Relaxed structures: InGaPAs

The amount of Hg in InGaPAs was varied, by putting it in place of one In atom (next to 1 As and 3 P) in cells of 32 and 16 atoms. In each cell the atoms and the lattice relaxed.

InGaPAs (P3m1), relaxed in TPSS (VASP):
{"group": "P3m1", "cell": {"a": 4.108, "c": 13.574}, "sites": [["As", "1c", "2/3", "1/3", 0.3281], ["As", "1c", "2/3", "1/3", 0.799], ["Ga", "1a", 0, 0, 0.7393], ["Ga", "1c", "2/3", "1/3", 0.51], ["In", "1a", 0, 0, 0.2517], ["In", "1c", "2/3", "1/3", 0.9952], ["P", "1a", 0, 0, 0.0629], ["P", "1a", 0, 0, 0.5629]]}

InGaPAs (P3m1), relaxed in LDA (CP2K):
{"group": "P3m1", "cell": {"a": 4.034, "c": 13.369}, "sites": [["As", "1c", "2/3", "1/3", 0.328], ["As", "1c", "2/3", "1/3", 0.7994], ["Ga", "1a", 0, 0, 0.7394], ["Ga", "1c", "2/3", "1/3", 0.51], ["In", "1a", 0, 0, 0.2512], ["In", "1c", "2/3", "1/3", 0.9951], ["P", "1a", 0, 0, 0.063], ["P", "1a", 0, 0, 0.5629]]}

Hg substituting for In (next to 1 As and 3 P) in InGaPAs (P3m1), 12.5% Hg, relaxed in PBE (VASP):
{"group": "P3m1", "cell": {"a": 8.212, "c": 13.692}, "sites": [["As", "1a", 0, 0, 0.3281], ["As", "1a", 0, 0, 0.7988], ["As", "3d", 0.0011, 0.5005, 0.8007], ["As", "3d", 0.5005, 0.0009, 0.3288], ["Ga", "1a", 0, 0, 0.5103], ["Ga", "1c", "2/3", "1/3", 0.7414], ["Ga", "3d", 0.1658, 0.3315, 0.739], ["Ga", "3d", 0.5003, 0.0006, 0.5107], ["Hg", "1a", 0, 0, 0.9907], ["In", "1c", "2/3", "1/3", 0.2481], ["In", "3d", 0.0038, 0.5019, 0.9967], ["In", "3d", 0.1675, 0.335, 0.2483], ["P", "1c", "2/3", "1/3", 0.0617], ["P", "1c", "2/3", "1/3", 0.5649], ["P", "3d", 0.1651, 0.3303, 0.0636], ["P", "3d", 0.167, 0.334, 0.563]]}

Hg substituting for In (next to 1 As and 3 P) in InGaPAs (P3m1), 12.5% Hg, relaxed in TPSS (VASP):
{"group": "P3m1", "cell": {"a": 8.176, "c": 13.648}, "sites": [["As", "1a", 0, 0, 0.329], ["As", "1a", 0, 0, 0.7972], ["As", "3d", 0.0011, 0.5006, 0.8003], ["As", "3d", 0.5006, 0.0012, 0.3296], ["Ga", "1a", 0, 0, 0.5105], ["Ga", "1c", "2/3", "1/3", 0.7413], ["Ga", "3d", 0.1659, 0.3319, 0.7388], ["Ga", "3d", 0.5004, 0.0007, 0.5107], ["Hg", "1a", 0, 0, 0.9884], ["In", "1c", "2/3", "1/3", 0.2482], ["In", "3d", 0.0043, 0.5021, 0.9962], ["In", "3d", 0.1675, 0.335, 0.249], ["P", "1c", "2/3", "1/3", 0.0617], ["P", "1c", "2/3", "1/3", 0.5649], ["P", "3d", 0.165, 0.33, 0.0642], ["P", "3d", 0.1671, 0.3342, 0.5629]]}

Hg substituting for In (next to 1 As and 3 P) in InGaPAs (P3m1), 12.5% Hg, relaxed in LDA (CP2K):
{"group": "P3m1", "cell": {"a": 8.029, "c": 13.424}, "sites": [["As", "1a", 0, 0, 0.3286], ["As", "1a", 0, 0, 0.7992], ["As", "3d", 0.0012, 0.5006, 0.8006], ["As", "3d", 0.5004, 0.0008, 0.3293], ["Ga", "1a", 0, 0, 0.5105], ["Ga", "1c", "2/3", "1/3", 0.7417], ["Ga", "3d", 0.1657, 0.3315, 0.7391], ["Ga", "3d", 0.5003, 0.0006, 0.5108], ["Hg", "1a", 0, 0, 0.9898], ["In", "1c", "2/3", "1/3", 0.2482], ["In", "3d", 0.004, 0.502, 0.9959], ["In", "3d", 0.1674, 0.3347, 0.2483], ["P", "1c", "2/3", "1/3", 0.0618], ["P", "1c", "2/3", "1/3", 0.565], ["P", "3d", 0.1643, 0.3286, 0.0634], ["P", "3d", 0.167, 0.3339, 0.5631]]}

Hg substituting for In (next to 1 As and 3 P) in InGaPAs (P3m1), 25% Hg, relaxed in PBE (VASP):
16
Lattice="2.0461 -3.5439 0 -4.0922 0 0 0 0 -27.532" pbc="T T T"
In 0 -2.363 -27.459
As 0 -2.363 -24.788
Ga 0 0 -23.952
P 0 0 -21.549
Ga 0 -2.363 -20.812
As 0 -2.363 -18.329
In 0 0 -17.189
P 0 0 -14.669
Hg 0 -2.363 -13.65
As 0 -2.363 -11.006
Ga 0 0 -10.159
P 0 0 -7.732
Ga 0 -2.363 -7.018
As 0 -2.363 -4.51
In 0 0 -3.428
P 0 0 -0.863

Hg substituting for In (next to 1 As and 3 P) in InGaPAs (P3m1), 25% Hg, relaxed in TPSS (VASP):
16
Lattice="2.0363 -3.527 0 -4.0726 0 0 0 0 -27.4548" pbc="T T T"
In 0 -2.351 -27.371
As 0 -2.351 -24.71
Ga 0 0 -23.879
P 0 0 -21.489
Ga 0 -2.351 -20.754
As 0 -2.351 -18.292
In 0 0 -17.151
P 0 0 -14.638
Hg 0 -2.351 -13.59
As 0 -2.351 -10.96
Ga 0 0 -10.131
P 0 0 -7.712
Ga 0 -2.351 -7.002
As 0 -2.351 -4.509
In 0 0 -3.424
P 0 0 -0.864

Hg substituting for In (next to 1 As and 3 P) in InGaPAs (P3m1), 25% Hg, relaxed in LDA (CP2K):
16
Lattice="1.9993 -3.4629 0 -3.9986 0 0 0 0 -26.9734" pbc="T T T"
In 0 -2.309 -26.891
As 0 -2.309 -24.28
Ga 0 0 -23.461
P 0 0 -21.105
Ga 0 -2.309 -20.381
As 0 -2.309 -17.951
In 0 0 -16.825
P 0 0 -14.35
Hg 0 -2.309 -13.368
As 0 -2.309 -10.796
Ga 0 0 -9.967
P 0 0 -7.589
Ga 0 -2.309 -6.889
As 0 -2.309 -4.436
In 0 0 -3.363
P 0 0 -0.851
